Relaxed structures: Mg3MnO4

In Mg3MnO4, every Mg atom was replaced by Ca, Zn or Cd. Each began in the structure of Mg3MnO4, and the atoms and the lattice relaxed within its symmetry.

Cd3MnO4 (Pm-3m), spin-polarized, relaxed in PBEsol (VASP):
{"group": "Pm-3m", "cell": {"a": 4.644}, "sites": [["Cd", "3c", 0, 0.5, 0.5], ["Mn", "1a", 0, 0, 0], ["O", "1b", 0.5, 0.5, 0.5], ["O", "3d", 0, 0, 0.5]]}
